Relaxed structures: InGaO3

Biaxial strain was applied to InGaO3 in the (010) plane. Positive strain is tensile. Indices refer to the conventional cell of the ordered crystal (Cm). The atoms and the rest of the lattice relaxed, so that the only stress is the imposed one.

InGaO3 (Cm), -0.8% biaxial strain in the (010) plane, relaxed in PBEsol:
{"group": "Cm", "cell": {"a": 12.443, "b": 3.243, "c": 5.976, "beta": 99.25}, "sites": [["Ga", "2a", 0.0976, 0, 0.8091], ["Ga", "2a", 0.1567, 0.5, 0.3204], ["In", "2a", 0.3452, 0, 0.6461], ["In", "2a", 0.4261, 0.5, 0.1644], ["O", "2a", 0.0028, 0.5, 0.3198], ["O", "2a", 0.016, 0.5, 0.7963], ["O", "2a", 0.1481, 0, 0.1192], ["O", "2a", 0.1666, 0, 0.5583], ["O", "2a", 0.3152, 0.5, 0.3989], ["O", "2a", 0.3256, 0.5, 0.8675]]}

InGaO3 (Cm), -1.6% biaxial strain in the (010) plane, relaxed in PBEsol:
{"group": "Cm", "cell": {"a": 12.343, "b": 3.261, "c": 5.928, "beta": 99.25}, "sites": [["Ga", "2a", 0.098, 0, 0.8095], ["Ga", "2a", 0.1564, 0.5, 0.3224], ["In", "2a", 0.3464, 0, 0.6428], ["In", "2a", 0.428, 0.5, 0.1617], ["O", "2a", 0.0015, 0.5, 0.324], ["O", "2a", 0.0167, 0.5, 0.7996], ["O", "2a", 0.146, 0, 0.1214], ["O", "2a", 0.1666, 0, 0.5579], ["O", "2a", 0.3151, 0.5, 0.3963], ["O", "2a", 0.3252, 0.5, 0.8647]]}

InGaO3 (Cm), -2.4% biaxial strain in the (010) plane, relaxed in PBEsol:
{"group": "Cm", "cell": {"a": 12.243, "b": 3.28, "c": 5.88, "beta": 99.25}, "sites": [["Ga", "2a", 0.3442, 0, 0.6752], ["Ga", "2a", 0.4014, 0.5, 0.1898], ["In", "2a", 0.0701, 0, 0.8411], ["In", "2a", 0.1522, 0.5, 0.3611], ["O", "2a", 0.0001, 0.5, 0.6717], ["O", "2a", 0.1749, 0, 0.1386], ["O", "2a", 0.1852, 0, 0.607], ["O", "2a", 0.3332, 0.5, 0.4423], ["O", "2a", 0.3565, 0.5, 0.8761], ["O", "2a", 0.4824, 0, 0.197]]}

InGaO3 (Cm), -2.4% biaxial strain in the (010) plane, other dimensions held, relaxed in PBEsol:
{"group": "Cm", "cell": {"a": 12.243, "b": 3.226, "c": 5.88, "beta": 99.25}, "sites": [["Ga", "2a", 0.1004, 0, 0.8115], ["Ga", "2a", 0.1558, 0.5, 0.3254], ["In", "2a", 0.3485, 0, 0.6371], ["In", "2a", 0.4288, 0.5, 0.1556], ["O", "2a", 0.0169, 0.5, 0.8061], ["O", "2a", 0.1455, 0, 0.124], ["O", "2a", 0.1668, 0, 0.5574], ["O", "2a", 0.3151, 0.5, 0.3915], ["O", "2a", 0.3222, 0.5, 0.8613], ["O", "2a", 0.5, 0, 0.3302]]}
